Relaxed structures: Ca2CoPt3Si4

One point defect at a time was put into Ca2CoPt3Si4: Co-on-Pt antisite (5-fold site); Ca interstitial. The perfect cell has 30 atoms. Its lattice was held, and the atoms relaxed.

Ca2CoPt3Si4 (P-4m2), spin-polarized, relaxed in r2SCAN+rVV10:
{"group": "P-4m2", "cell": {"a": 4.096, "c": 9.946}, "sites": [["Ca", "2g", 0, 0.5, 0.247], ["Co", "1a", 0, 0, 0], ["Pt", "1b", 0.5, 0.5, 0], ["Pt", "2g", 0, 0.5, 0.6307], ["Si", "1c", 0.5, 0.5, 0.5], ["Si", "1d", 0, 0, 0.5], ["Si", "2g", 0, 0.5, 0.8761]]}

A neutral Co-on-Pt antisite (5-fold site) in Ca2CoPt3Si4 (P-4m2), 30-atom cell, spin-polarized, relaxed in r2SCAN:
30
Lattice="4.1113 -4.1113 0 4.1113 8.2225 0 0 0 9.9591" pbc="T T T"
Si 2.061 0.004 1.223
Si 6.162 -0.004 1.223
Si 6.167 4.111 1.217
Ca 4.111 6.167 2.423
Ca 4.092 -2.077 2.497
Ca 4.131 2.077 2.497
Pt 2.037 -0.021 3.696
Pt 2.074 4.133 3.696
Pt 6.167 4.111 3.7
Si 4.111 0 4.969
Si 2.056 2.056 4.968
Si 6.335 2.067 5.072
Si 4.122 4.28 5.07
Si 5.999 6.156 5.072
Si 4.101 8.054 5.07
Pt 4.079 -2.09 6.211
Pt 4.143 2.09 6.211
Co 4.111 6.167 6.309
Ca 2.057 0.001 7.475
Ca 6.166 -0.001 7.475
Ca 6.167 4.111 7.496
Si 4.111 6.167 8.64
Si 4.109 -2.052 8.703
Si 4.114 2.052 8.703
Co 0.002 0.001 9.943
Co 4.111 0 9.939
Pt 2.056 2.056 9.943
Pt 6.174 2.053 9.941
Co 4.109 4.11 9.943
Pt 6.16 6.169 9.941

A neutral Co-on-Pt antisite (5-fold site) in Ca2CoPt3Si4 (P-4m2), 30-atom cell, spin-polarized, relaxed in PBEsol:
30
Lattice="4.057 -4.057 0 4.057 8.1139 0 0 0 10.021" pbc="T T T"
Si 6.085 4.057 1.249
Si 2.031 0 1.251
Si 6.082 0 1.251
Ca 4.04 -2.048 2.513
Ca 4.074 2.048 2.513
Ca 4.057 6.085 2.458
Pt 2.011 -0.021 3.697
Pt 2.046 4.078 3.697
Pt 6.085 4.057 3.707
Si 4.057 0 5.001
Si 2.028 2.028 4.998
Si 6.23 2.038 5.104
Si 4.065 4.203 5.101
Si 5.941 6.076 5.104
Si 4.049 7.968 5.101
Pt 4.034 -2.055 6.284
Pt 4.08 2.055 6.284
Co 4.057 6.085 6.346
Ca 2.023 -0.005 7.514
Ca 2.034 4.062 7.514
Ca 6.085 4.057 7.527
Si 4.052 -2.026 8.743
Si 4.062 2.026 8.743
Si 4.057 6.085 8.656
Co 4.057 0 10.004
Pt 2.028 2.028 10.008
Pt 6.102 2.029 10
Co 4.058 4.06 10.005
Pt 6.069 6.085 10
Co 4.056 8.111 10.005

A neutral Ca interstitial in Ca2CoPt3Si4 (P-4m2), 30-atom cell, spin-polarized, relaxed in r2SCAN:
31
Lattice="4.1113 -4.1113 0 4.1113 8.2225 0 0 0 9.9591" pbc="T T T"
Co 4.131 3.866 0.134
Co 8.07 4.092 0.134
Pt 1.989 1.923 0.197
Pt 6.177 1.908 0.241
Pt 6.024 6.049 0.241
Ca 4.045 -0.133 0.592
Si 6.101 3.979 1.433
Si 1.529 -0.121 1.524
Si 2.45 3.967 1.524
Ca 4.045 6.034 2.708
Ca 3.969 -2.272 2.808
Ca 4.121 2.007 2.808
Pt 2.039 -0.144 3.833
Pt 6.051 -0.122 3.833
Pt 6.101 3.979 3.886
Si 1.989 1.923 5.096
Si 6.133 1.923 5.146
Si 4.027 4.01 5.107
Si 6.069 6.035 5.146
Si 4.063 8.059 5.107
Si 4.045 -0.133 5.231
Pt 4.048 -2.224 6.357
Pt 4.042 1.959 6.357
Pt 4.045 6.034 6.432
Ca 6.101 3.979 7.624
Ca 1.68 -0.141 7.653
Ca 2.299 3.987 7.653
Co 4.045 -0.133 7.849
Si 3.958 -2.241 8.783
Si 4.132 1.976 8.783
Si 4.045 6.034 8.91

A neutral Ca interstitial in Ca2CoPt3Si4 (P-4m2), 30-atom cell, spin-polarized, relaxed in PBEsol:
31
Lattice="4.057 -4.057 0 4.057 8.1139 0 0 0 10.021" pbc="T T T"
Co 4.082 3.827 0.131
Co 7.958 4.026 0.131
Pt 1.963 1.898 0.186
Pt 6.105 1.883 0.244
Pt 5.935 5.969 0.244
Ca 3.992 -0.131 0.586
Si 1.5 -0.112 1.541
Si 2.426 3.907 1.541
Si 6.02 3.926 1.466
Ca 3.992 5.955 2.737
Ca 3.917 -2.226 2.818
Ca 4.066 1.964 2.818
Pt 2.012 -0.132 3.836
Pt 5.971 -0.13 3.836
Pt 6.02 3.926 3.893
Si 1.963 1.898 5.136
Si 3.973 3.943 5.138
Si 4.011 7.966 5.138
Si 6.04 1.894 5.171
Si 6 5.958 5.171
Si 3.992 -0.131 5.252
Pt 3.994 -2.186 6.425
Pt 3.989 1.924 6.425
Pt 3.992 5.955 6.472
Ca 1.651 -0.142 7.702
Ca 2.275 3.937 7.702
Ca 6.02 3.926 7.664
Co 3.992 -0.131 7.933
Si 3.901 -2.228 8.843
Si 4.082 1.966 8.843
Si 3.992 5.955 8.933

A neutral Ca interstitial in Ca2CoPt3Si4 (P-4m2), 30-atom cell, spin-polarized, relaxed in r2SCAN+rVV10:
31
Lattice="4.0957 -4.0957 0 4.0957 8.1913 0 0 0 9.9459" pbc="T T T"
Co 4.117 3.856 0.131
Co 8.038 4.071 0.131
Pt 1.982 1.916 0.194
Pt 6.155 1.9 0.24
Pt 6 6.027 0.24
Ca 4.03 -0.132 0.598
Si 6.077 3.964 1.436
Si 1.521 -0.12 1.523
Si 2.443 3.951 1.523
Ca 4.03 6.011 2.708
Ca 3.955 -2.259 2.799
Ca 4.105 1.995 2.799
Pt 2.034 -0.141 3.821
Pt 6.025 -0.123 3.821
Pt 6.077 3.964 3.876
Si 1.982 1.916 5.09
Si 6.106 1.914 5.138
Si 4.01 3.992 5.099
Si 6.049 6.013 5.138
Si 4.049 8.031 5.099
Si 4.03 -0.132 5.223
Pt 4.033 -2.215 6.357
Pt 4.026 1.95 6.357
Pt 4.03 6.011 6.424
Ca 1.674 -0.141 7.643
Ca 2.289 3.972 7.643
Ca 6.077 3.964 7.612
Co 4.03 -0.132 7.848
Si 3.942 -2.236 8.775
Si 4.117 1.972 8.775
Si 4.03 6.011 8.89
